Monoclinic Hg4Se3Te from first principles

This crystal was built from Cd4Se3Te (Cm; itself made from CdSe by substitution) by replacing Cd by Hg.

VASP relaxed the cell in LDA, with PBE PAW potentials (Se, Te, Hg), a 450 eV cutoff, Gaussian smearing of 0.02 eV. A copy was also relaxed with the machine-learned potential PET-MAD-S 1.6 and LAK (VASP).

Computing times, on virtual CPUs of a shared server
Method | k-points | One run
LDA (VASP) | 6×4×6 | 3.9 min on 1 CPU
LAK (VASP) | 6×4×6 | 3.9 min on 6 CPUs
PET-MAD-S 1.6 | n/a | under 1 s on 1 CPU
One run is the wall time to compute the 8-atom cell from scratch, at fixed geometry with those k-points, plus any analysis of its bands, orbitals and charges, which differs between methods.

The crystal is monoclinic (Cm). Its primitive cell in extended XYZ format, in Å:
8
Lattice="0 4.3709 0 -3.5435 0 6.6653 4.5444 -2.1855 6.681" pbc="T T T"
Se 0.217 2.185 1.499
Se 2.668 0 4.256
Se 1.071 2.185 7.687
Hg -0.957 2.185 9.396
Hg -1.087 0 2.203
Hg 0.862 0 6.214
Hg 1.404 0 12.206
Te -1.583 0 4.906

At 0 K, PET-MAD-S 1.6 finds no imaginary vibration in a supercell of 16 atoms.

Formation energy (eV/atom): LDA gives −0.162, PET-MAD-S 1.6 gives −0.236
Volume per atom (Å³): LDA gives 29.48, PET-MAD-S 1.6 gives 31.21, LAK gives 33.07
Bulk modulus (GPa): PET-MAD-S 1.6 gives 43

It has no band gap in LDA.